Relaxed structures: Ca5Ir3O12

In Ca5Ir3O12, one O atom in 24 (4-fold site) was replaced by C, Cl or Se. All runs used one cell of 40 atoms, in which the atoms and the lattice relaxed.

Ca5Ir3O12 (P-62m), relaxed in HISS:
{"group": "P-62m", "cell": {"a": 9.374, "c": 3.175}, "sites": [["Ca", "2c", "1/3", "2/3", 0], ["Ca", "3f", 0, 0.2864, 0], ["Ir", "3g", 0, 0.668, 0.5], ["O", "3f", 0, 0.5409, 0], ["O", "3f", 0, 0.798, 0], ["O", "6k", 0.2073, 0.4446, 0.5]]}

C substituting for O (4-fold site) in Ca5Ir3O12 (P-62m), 1 in 24, relaxed in r2SCAN:
{"group": "Amm2", "cell": {"a": 6.397, "b": 16.425, "c": 9.324}, "sites": [["C", "2a", 0, 0, 0.7774], ["Ca", "2a", 0, 0, 0.2828], ["Ca", "2b", 0.5, 0, 0.2895], ["Ca", "4d", 0, 0.1532, 0.8525], ["Ca", "4d", 0, 0.1618, 0.501], ["Ca", "4e", 0.5, 0.1471, 0.8566], ["Ca", "4e", 0.5, 0.1623, 0.499], ["Ir", "4c", 0.2508, 0, 0.6874], ["Ir", "8f", 0.2508, 0.165, 0.1633], ["O", "2a", 0, 0, 0.5438], ["O", "2b", 0.5, 0, 0.5407], ["O", "2b", 0.5, 0, 0.8171], ["O", "4d", 0, 0.1012, 0.0927], ["O", "4d", 0, 0.2262, 0.2293], ["O", "4e", 0.5, 0.1011, 0.0976], ["O", "4e", 0.5, 0.2259, 0.2312], ["O", "8f", 0.2472, 0.0999, 0.3403], ["O", "8f", 0.2499, 0.2261, 0.9818], ["O", "8f", 0.256, 0.1231, 0.6782]]}

C substituting for O (4-fold site) in Ca5Ir3O12 (P-62m), 1 in 24, relaxed in PBEsol:
{"group": "Amm2", "cell": {"a": 6.385, "b": 16.319, "c": 9.268}, "sites": [["C", "2a", 0, 0, 0.7788], ["Ca", "2a", 0, 0, 0.2832], ["Ca", "2b", 0.5, 0, 0.2891], ["Ca", "4d", 0, 0.1527, 0.8524], ["Ca", "4d", 0, 0.1622, 0.5008], ["Ca", "4e", 0.5, 0.1473, 0.8567], ["Ca", "4e", 0.5, 0.1625, 0.4987], ["Ir", "4c", 0.2515, 0, 0.6876], ["Ir", "8f", 0.2507, 0.1648, 0.1631], ["O", "2a", 0, 0, 0.545], ["O", "2b", 0.5, 0, 0.5405], ["O", "2b", 0.5, 0, 0.8178], ["O", "4d", 0, 0.1009, 0.0927], ["O", "4d", 0, 0.2262, 0.2289], ["O", "4e", 0.5, 0.1008, 0.0974], ["O", "4e", 0.5, 0.2259, 0.2308], ["O", "8f", 0.2472, 0.0995, 0.3414], ["O", "8f", 0.2497, 0.2263, 0.9806], ["O", "8f", 0.2565, 0.1234, 0.6782]]}

C substituting for O (4-fold site) in Ca5Ir3O12 (P-62m), 1 in 24, relaxed in HSE06:
{"group": "Amm2", "cell": {"a": 6.356, "b": 16.477, "c": 9.36}, "sites": [["C", "2a", 0, 0, 0.7735], ["Ca", "2a", 0, 0, 0.2827], ["Ca", "2b", 0.5, 0, 0.2911], ["Ca", "4d", 0, 0.1539, 0.852], ["Ca", "4d", 0, 0.161, 0.5017], ["Ca", "4e", 0.5, 0.1462, 0.8569], ["Ca", "4e", 0.5, 0.1611, 0.4999], ["Ir", "4c", 0.2512, 0, 0.6861], ["Ir", "8f", 0.2517, 0.1661, 0.164], ["O", "2a", 0, 0, 0.5447], ["O", "2b", 0.5, 0, 0.5407], ["O", "2b", 0.5, 0, 0.8152], ["O", "4d", 0, 0.103, 0.0939], ["O", "4d", 0, 0.2264, 0.229], ["O", "4e", 0.5, 0.1029, 0.0992], ["O", "4e", 0.5, 0.225, 0.2301], ["O", "8f", 0.2458, 0.1004, 0.338], ["O", "8f", 0.2491, 0.2256, 0.9831], ["O", "8f", 0.2564, 0.1226, 0.6786]]}

Cl substituting for O (4-fold site) in Ca5Ir3O12 (P-62m), 1 in 24, relaxed in r2SCAN:
{"group": "Amm2", "cell": {"a": 6.418, "b": 16.582, "c": 9.349}, "sites": [["Ca", "2a", 0, 0, 0.2838], ["Ca", "2b", 0.5, 0, 0.2801], ["Ca", "4d", 0, 0.1603, 0.5002], ["Ca", "4d", 0, 0.1603, 0.8558], ["Ca", "4e", 0.5, 0.1464, 0.8538], ["Ca", "4e", 0.5, 0.1649, 0.4961], ["Cl", "2a", 0, 0, 0.8519], ["Ir", "4c", 0.2574, 0, 0.6673], ["Ir", "8f", 0.2505, 0.1652, 0.1644], ["O", "2a", 0, 0, 0.5441], ["O", "2b", 0.5, 0, 0.5336], ["O", "2b", 0.5, 0, 0.7952], ["O", "4d", 0, 0.1026, 0.0971], ["O", "4d", 0, 0.2248, 0.2309], ["O", "4e", 0.5, 0.1023, 0.0957], ["O", "4e", 0.5, 0.2262, 0.2322], ["O", "8f", 0.2499, 0.0993, 0.3405], ["O", "8f", 0.2506, 0.1209, 0.6756], ["O", "8f", 0.252, 0.2267, 0.9828]]}

Cl substituting for O (4-fold site) in Ca5Ir3O12 (P-62m), 1 in 24, relaxed in PBEsol:
{"group": "Amm2", "cell": {"a": 6.407, "b": 16.485, "c": 9.286}, "sites": [["Ca", "2a", 0, 0, 0.2837], ["Ca", "2b", 0.5, 0, 0.2801], ["Ca", "4d", 0, 0.1598, 0.5001], ["Ca", "4d", 0, 0.1607, 0.8561], ["Ca", "4e", 0.5, 0.1467, 0.8538], ["Ca", "4e", 0.5, 0.1649, 0.4959], ["Cl", "2a", 0, 0, 0.8496], ["Ir", "4c", 0.2574, 0, 0.6681], ["Ir", "8f", 0.2505, 0.1647, 0.164], ["O", "2a", 0, 0, 0.5441], ["O", "2b", 0.5, 0, 0.5345], ["O", "2b", 0.5, 0, 0.7967], ["O", "4d", 0, 0.1021, 0.0961], ["O", "4d", 0, 0.2242, 0.2309], ["O", "4e", 0.5, 0.1021, 0.0953], ["O", "4e", 0.5, 0.2259, 0.2323], ["O", "8f", 0.25, 0.0987, 0.3414], ["O", "8f", 0.2504, 0.1212, 0.676], ["O", "8f", 0.2521, 0.2272, 0.982]]}

Cl substituting for O (4-fold site) in Ca5Ir3O12 (P-62m), 1 in 24, relaxed in HSE06:
{"group": "Amm2", "cell": {"a": 6.371, "b": 16.636, "c": 9.384}, "sites": [["Ca", "2a", 0, 0, 0.2853], ["Ca", "2b", 0.5, 0, 0.2835], ["Ca", "4d", 0, 0.1603, 0.8539], ["Ca", "4d", 0, 0.1604, 0.501], ["Ca", "4e", 0.5, 0.1474, 0.8529], ["Ca", "4e", 0.5, 0.1624, 0.4959], ["Cl", "2a", 0, 0, 0.8545], ["Ir", "4c", 0.2568, 0, 0.6712], ["Ir", "8f", 0.2508, 0.1659, 0.164], ["O", "2a", 0, 0, 0.5505], ["O", "2b", 0.5, 0, 0.5338], ["O", "2b", 0.5, 0, 0.7934], ["O", "4d", 0, 0.1045, 0.0978], ["O", "4d", 0, 0.2249, 0.2295], ["O", "4e", 0.5, 0.1034, 0.0962], ["O", "4e", 0.5, 0.2248, 0.2302], ["O", "8f", 0.248, 0.0998, 0.3378], ["O", "8f", 0.2517, 0.2262, 0.9833], ["O", "8f", 0.2519, 0.1205, 0.6754]]}

Cl substituting for O (4-fold site) in Ca5Ir3O12 (P-62m), 1 in 24, relaxed in HISS:
{"group": "Amm2", "cell": {"a": 6.362, "b": 16.724, "c": 9.307}, "sites": [["Ca", "2a", 0, 0, 0.2921], ["Ca", "2b", 0.5, 0, 0.2745], ["Ca", "4d", 0, 0.1598, 0.8494], ["Ca", "4d", 0, 0.1625, 0.5023], ["Ca", "4e", 0.5, 0.1459, 0.852], ["Ca", "4e", 0.5, 0.1597, 0.4971], ["Cl", "2a", 0, 0, 0.8542], ["Ir", "4c", 0.2582, 0, 0.6701], ["Ir", "8f", 0.251, 0.1649, 0.1637], ["O", "2a", 0, 0, 0.5486], ["O", "2b", 0.5, 0, 0.5304], ["O", "2b", 0.5, 0, 0.7902], ["O", "4d", 0, 0.1058, 0.0996], ["O", "4d", 0, 0.2262, 0.2361], ["O", "4e", 0.5, 0.1, 0.0909], ["O", "4e", 0.5, 0.2214, 0.2337], ["O", "8f", 0.2471, 0.1008, 0.3352], ["O", "8f", 0.2521, 0.1202, 0.6741], ["O", "8f", 0.2524, 0.2249, 0.9889]]}

Se substituting for O (4-fold site) in Ca5Ir3O12 (P-62m), 1 in 24, relaxed in r2SCAN:
{"group": "Amm2", "cell": {"a": 6.423, "b": 16.631, "c": 9.378}, "sites": [["Ca", "2a", 0, 0, 0.2868], ["Ca", "2b", 0.5, 0, 0.2823], ["Ca", "4d", 0, 0.1595, 0.4995], ["Ca", "4d", 0, 0.1626, 0.8524], ["Ca", "4e", 0.5, 0.1461, 0.8534], ["Ca", "4e", 0.5, 0.1639, 0.4951], ["Ir", "4c", 0.2556, 0, 0.6728], ["Ir", "8f", 0.2505, 0.165, 0.1632], ["O", "2a", 0, 0, 0.5476], ["O", "2b", 0.5, 0, 0.5323], ["O", "2b", 0.5, 0, 0.7966], ["O", "4d", 0, 0.1025, 0.1003], ["O", "4d", 0, 0.2245, 0.2287], ["O", "4e", 0.5, 0.1023, 0.0957], ["O", "4e", 0.5, 0.2258, 0.2317], ["O", "8f", 0.2496, 0.0998, 0.3398], ["O", "8f", 0.2523, 0.1206, 0.6732], ["O", "8f", 0.2525, 0.2264, 0.9824], ["Se", "2a", 0, 0, 0.861]]}

Se substituting for O (4-fold site) in Ca5Ir3O12 (P-62m), 1 in 24, relaxed in PBEsol:
{"group": "Amm2", "cell": {"a": 6.405, "b": 16.543, "c": 9.313}, "sites": [["Ca", "2a", 0, 0, 0.2867], ["Ca", "2b", 0.5, 0, 0.2825], ["Ca", "4d", 0, 0.1596, 0.4992], ["Ca", "4d", 0, 0.1627, 0.8519], ["Ca", "4e", 0.5, 0.1463, 0.8529], ["Ca", "4e", 0.5, 0.1639, 0.4951], ["Ir", "4c", 0.2542, 0, 0.6735], ["Ir", "8f", 0.2506, 0.1645, 0.1626], ["O", "2a", 0, 0, 0.5473], ["O", "2b", 0.5, 0, 0.5343], ["O", "2b", 0.5, 0, 0.7971], ["O", "4d", 0, 0.1018, 0.0994], ["O", "4d", 0, 0.2239, 0.2286], ["O", "4e", 0.5, 0.1019, 0.0952], ["O", "4e", 0.5, 0.2254, 0.2319], ["O", "8f", 0.2497, 0.0992, 0.3406], ["O", "8f", 0.2515, 0.1212, 0.6735], ["O", "8f", 0.2527, 0.2266, 0.9815], ["Se", "2a", 0, 0, 0.8639]]}

Se substituting for O (4-fold site) in Ca5Ir3O12 (P-62m), 1 in 24, relaxed in HSE06:
{"group": "Amm2", "cell": {"a": 6.378, "b": 16.677, "c": 9.401}, "sites": [["Ca", "2a", 0, 0, 0.291], ["Ca", "2b", 0.5, 0, 0.2849], ["Ca", "4d", 0, 0.1589, 0.4993], ["Ca", "4d", 0, 0.1633, 0.8498], ["Ca", "4e", 0.5, 0.1478, 0.8522], ["Ca", "4e", 0.5, 0.1634, 0.4954], ["Ir", "4c", 0.2569, 0, 0.6767], ["Ir", "8f", 0.25, 0.1645, 0.162], ["O", "2a", 0, 0, 0.5527], ["O", "2b", 0.5, 0, 0.5361], ["O", "2b", 0.5, 0, 0.7964], ["O", "4d", 0, 0.1031, 0.1013], ["O", "4d", 0, 0.2233, 0.2269], ["O", "4e", 0.5, 0.1028, 0.0951], ["O", "4e", 0.5, 0.2246, 0.2291], ["O", "8f", 0.2505, 0.1002, 0.3382], ["O", "8f", 0.2515, 0.12, 0.6735], ["O", "8f", 0.2529, 0.2256, 0.9826], ["Se", "2a", 0, 0, 0.862]]}

Se substituting for O (4-fold site) in Ca5Ir3O12 (P-62m), 1 in 24, relaxed in HISS:
{"group": "Amm2", "cell": {"a": 6.363, "b": 16.729, "c": 9.398}, "sites": [["Ca", "2a", 0, 0, 0.2906], ["Ca", "2b", 0.5, 0, 0.2742], ["Ca", "4d", 0, 0.161, 0.8502], ["Ca", "4d", 0, 0.1635, 0.5039], ["Ca", "4e", 0.5, 0.1434, 0.8542], ["Ca", "4e", 0.5, 0.156, 0.4945], ["Ir", "4c", 0.2546, 0, 0.6676], ["Ir", "8f", 0.251, 0.1658, 0.164], ["O", "2a", 0, 0, 0.551], ["O", "2b", 0.5, 0, 0.5194], ["O", "2b", 0.5, 0, 0.7848], ["O", "4d", 0, 0.1062, 0.1064], ["O", "4d", 0, 0.2287, 0.2318], ["O", "4e", 0.5, 0.1003, 0.093], ["O", "4e", 0.5, 0.2215, 0.2355], ["O", "8f", 0.2438, 0.1022, 0.3349], ["O", "8f", 0.2529, 0.2243, 0.99], ["O", "8f", 0.255, 0.1186, 0.672], ["Se", "2a", 0, 0, 0.8618]]}
